Relaxed structures: MgAg2SnSe4

In MgAg2SnSe4, one Ag atom in 8 (site 2 of 2) was replaced by Cd, Hg or Pb. All runs used one cell of 32 atoms, in which the atoms and the lattice relaxed.

Cd substituting for Ag (site 2 of 2) in MgAg2SnSe4 (I-4), 1 in 8, relaxed in r2SCAN:
{"group": "I-4", "cell": {"a": 8.654, "c": 23.714}, "sites": [["Ag", "2a", 0, 0, 0], ["Ag", "2b", 0, 0, 0.5], ["Ag", "2c", 0, 0.5, 0.25], ["Ag", "8g", 0.2468, 0.7524, 0.1246], ["Cd", "2d", 0, 0.5, 0.75], ["Mg", "8g", 0.2476, 0.7519, 0.877], ["Se", "8g", 0.004, 0.7414, 0.9389], ["Se", "8g", 0.0042, 0.7435, 0.437], ["Se", "8g", 0.0055, 0.2471, 0.6859], ["Se", "8g", 0.0067, 0.245, 0.1863], ["Sn", "4e", 0, 0, 0.2487], ["Sn", "4f", 0, 0.5, 0.0013]]}

Cd substituting for Ag (site 2 of 2) in MgAg2SnSe4 (I-4), 1 in 8, relaxed in PBEsol:
{"group": "I-4", "cell": {"a": 8.538, "c": 23.745}, "sites": [["Ag", "2a", 0, 0, 0], ["Ag", "2b", 0, 0, 0.5], ["Ag", "2c", 0, 0.5, 0.25], ["Ag", "8g", 0.2468, 0.7525, 0.1244], ["Cd", "2d", 0, 0.5, 0.75], ["Mg", "8g", 0.2477, 0.2486, 0.1229], ["Se", "8g", 0.0004, 0.7487, 0.4369], ["Se", "8g", 0.001, 0.7465, 0.9384], ["Se", "8g", 0.0021, 0.247, 0.6857], ["Se", "8g", 0.0031, 0.2496, 0.1864], ["Sn", "4e", 0, 0, 0.248], ["Sn", "4f", 0, 0.5, 0.0011]]}

Hg substituting for Ag (site 2 of 2) in MgAg2SnSe4 (I-4), 1 in 8, relaxed in r2SCAN:
{"group": "I-4", "cell": {"a": 8.69, "c": 23.555}, "sites": [["Ag", "2a", 0, 0, 0], ["Ag", "2b", 0, 0, 0.5], ["Ag", "2c", 0, 0.5, 0.25], ["Ag", "8g", 0.2459, 0.7515, 0.1243], ["Hg", "2d", 0, 0.5, 0.75], ["Mg", "8g", 0.2476, 0.2486, 0.1233], ["Se", "8g", 0.0044, 0.2423, 0.6852], ["Se", "8g", 0.0045, 0.742, 0.9382], ["Se", "8g", 0.0046, 0.7426, 0.4373], ["Se", "8g", 0.0066, 0.2435, 0.1869], ["Sn", "4e", 0, 0, 0.2493], ["Sn", "4f", 0, 0.5, 0.0005]]}

Hg substituting for Ag (site 2 of 2) in MgAg2SnSe4 (I-4), 1 in 8, relaxed in PBEsol:
{"group": "I-4", "cell": {"a": 8.56, "c": 23.653}, "sites": [["Ag", "2a", 0, 0, 0], ["Ag", "2b", 0, 0, 0.5], ["Ag", "2c", 0, 0.5, 0.25], ["Ag", "8g", 0.2455, 0.7515, 0.1241], ["Hg", "2d", 0, 0.5, 0.75], ["Mg", "8g", 0.2472, 0.2487, 0.1232], ["Se", "8g", 0.0008, 0.2444, 0.6849], ["Se", "8g", 0.0011, 0.7479, 0.4371], ["Se", "8g", 0.0012, 0.7467, 0.938], ["Se", "8g", 0.003, 0.2484, 0.1869], ["Sn", "4e", 0, 0, 0.2487], ["Sn", "4f", 0, 0.5, 0.0007]]}

Pb substituting for Ag (site 2 of 2) in MgAg2SnSe4 (I-4), 1 in 8, relaxed in r2SCAN:
{"group": "I-4", "cell": {"a": 8.803, "c": 23.353}, "sites": [["Ag", "2a", 0, 0, 0], ["Ag", "2b", 0, 0, 0.5], ["Ag", "2c", 0, 0.5, 0.25], ["Ag", "8g", 0.2386, 0.7503, 0.1233], ["Mg", "8g", 0.242, 0.2565, 0.1212], ["Pb", "2d", 0, 0.5, 0.75], ["Se", "8g", 0.0015, 0.7392, 0.4403], ["Se", "8g", 0.0058, 0.2247, 0.6789], ["Se", "8g", 0.0064, 0.7434, 0.9364], ["Se", "8g", 0.0077, 0.2491, 0.1874], ["Sn", "4e", 0, 0, 0.248], ["Sn", "4f", 0, 0.5, 0.5027]]}

Pb substituting for Ag (site 2 of 2) in MgAg2SnSe4 (I-4), 1 in 8, relaxed in PBEsol:
{"group": "I-4", "cell": {"a": 8.674, "c": 23.444}, "sites": [["Ag", "2a", 0, 0, 0], ["Ag", "2b", 0, 0, 0.5], ["Ag", "2c", 0, 0.5, 0.25], ["Ag", "8g", 0.239, 0.7514, 0.1237], ["Mg", "8g", 0.2407, 0.2573, 0.1208], ["Pb", "2d", 0, 0.5, 0.75], ["Se", "8g", 0.0032, 0.2257, 0.6783], ["Se", "8g", 0.0032, 0.7482, 0.9365], ["Se", "8g", 0.0033, 0.2565, 0.4401], ["Se", "8g", 0.0041, 0.2532, 0.1874], ["Sn", "4e", 0, 0, 0.2478], ["Sn", "4f", 0, 0.5, 0.5027]]}
